Relaxed structures: CdZnO2

In CdZnO2, one Zn atom in 9 was replaced by Al, Co or Y. All runs used one cell of 36 atoms, in which the atoms and the lattice relaxed.

Co substituting for Zn in CdZnO2 (P3m1), 1 in 9, spin-polarized, relaxed in PBEsol (VASP):
{"group": "R3m", "cell": {"a": 10.121, "c": 16.929}, "sites": [["Cd", "9b", 0.2211, 0.1105, 0.663], ["Cd", "9b", 0.2219, 0.111, 0.9958], ["Cd", "9b", 0.2222, 0.4444, 0.9964], ["Co", "3a", 0, 0, 0.8334], ["O", "3a", 0, 0, 0.0513], ["O", "3a", 0, 0, 0.3846], ["O", "3a", 0, 0, 0.7226], ["O", "9b", 0.2165, 0.1082, 0.8653], ["O", "9b", 0.2222, 0.4443, 0.8665], ["O", "9b", 0.2222, 0.4444, 0.1999], ["O", "18c", 0.0002, 0.3328, 0.7178], ["Zn", "3a", 0, 0, 0.1659], ["Zn", "3a", 0, 0, 0.4989], ["Zn", "18c", 0.0009, 0.3338, 0.8323]]}

Y substituting for Zn in CdZnO2 (P3m1), 1 in 9, relaxed in PBEsol (VASP):
{"group": "R3m", "cell": {"a": 10.237, "c": 17.007}, "sites": [["Cd", "9b", 0.2194, 0.4389, 0.3262], ["Cd", "9b", 0.2196, 0.4391, 0.669], ["Cd", "9b", 0.2221, 0.4442, 0.9957], ["O", "3a", 0, 0, 0.0491], ["O", "3a", 0, 0, 0.382], ["O", "3a", 0, 0, 0.7108], ["O", "9b", 0.2157, 0.4314, 0.5367], ["O", "9b", 0.2198, 0.1099, 0.5314], ["O", "9b", 0.2219, 0.4438, 0.8648], ["O", "18c", 0.0008, 0.3372, 0.052], ["Y", "3a", 0, 0, 0.8341], ["Zn", "3a", 0, 0, 0.1653], ["Zn", "3a", 0, 0, 0.4962], ["Zn", "18c", 0.0059, 0.3339, 0.1663]]}
